Crystal record: V2RhS4Se2 (P3m1)

V2RhS4Se2 was derived from V2CrS4Se2 (P3m1) by replacing Cr by Rh.

rev-vdW-DF2: plane-wave DFT (VASP), gave the structure
HSE06: hybrid DFT (VASP), at the rev-vdW-DF2 geometry
rMS-RPBEl: meta-GGA DFT (VASP), at the rev-vdW-DF2 geometry

Computing times, on virtual CPUs of a shared AMD EPYC server
Method | k-points | One run
rev-vdW-DF2 (VASP) | 12×12×2 | not given
rMS-RPBEl (VASP) | 12×12×2 | not given
r2SCAN+rVV10 (VASP) | 12×12×2 | not given
HSE06 (VASP) | 7×7×1 | not given
PBEsol+DMFT (w2dynamics) | 12×12×2 | 16 min on 8 CPUs
One run is the wall time to compute the 9-atom cell from scratch, at fixed geometry with those k-points, plus any analysis of its bands, orbitals and charges, which differs between methods. DMFT's k-points and times are for primitive cells, which can have fewer atoms, and one run covers its bands and all the iterations of its loop.

A machine-learned potential finds that this structure, once disturbed, distorts and gains at least 7 meV per atom. The formation energy's elemental references include the S8 molecule. rMS-RPBEl is a regularised meta-GGA “made simple”, meant for molecules on metals. The density of states is a broadened average over interpolated bands, and can be 20% or more from the value at the Fermi level itself. The spins were started parallel, and another order may lie lower.

data_V2RhS4Se2
_symmetry_space_group_name_H-M 'P3m1'
_symmetry_Int_Tables_number 156
_cell_length_a 3.209
_cell_length_b 3.209
_cell_length_c 18.59
_cell_angle_alpha 90
_cell_angle_beta 90
_cell_angle_gamma 120
loop_
_atom_site_label
_atom_site_fract_x
_atom_site_fract_y
_atom_site_fract_z
S1 0 0 0.5943
S2 0 0 0.7518
S3 0.3333 0.6667 0.2769
S4 0.3333 0.6667 0.435
V1 0 0 0.3563
V2 0.3333 0.6667 0.6725
Rh1 0 0 0.9911
Se1 0.3333 0.6667 0.0913
Se2 0.3333 0.6667 0.9077

Property | Method and value
Formation energy (eV/atom) | rev-vdW-DF2 gives −0.708
Spin moment per atom (μB) | rev-vdW-DF2 gives 0.15, HSE06 gives 0.23, rMS-RPBEl gives 0.20
Volume per atom (Å³) | rev-vdW-DF2 gives 18.42
Density of states at E_F (states/eV per atom) | rev-vdW-DF2 gives 0.63, rMS-RPBEl gives 0.40

It has no band gap in rev-vdW-DF2, and the states at the Fermi level are mainly V d and Rh d. Dynamical mean-field theory (PBEsol+DMFT in w2dynamics; U = 4.5 eV and J = 0.67 eV on Rh d; U = 4.9 eV and J = 0.64 eV on V d; a static U of 3 eV on S p and 3 eV on Se p) describes the paramagnet at 600 K. Such results depend on U and J, and some true Mott insulators stay metals. The paramagnet is a metal whose quasiparticles are damped, so its mass enhancement is rough. It has a mass enhancement of 1.4 and no large unscreened d moment.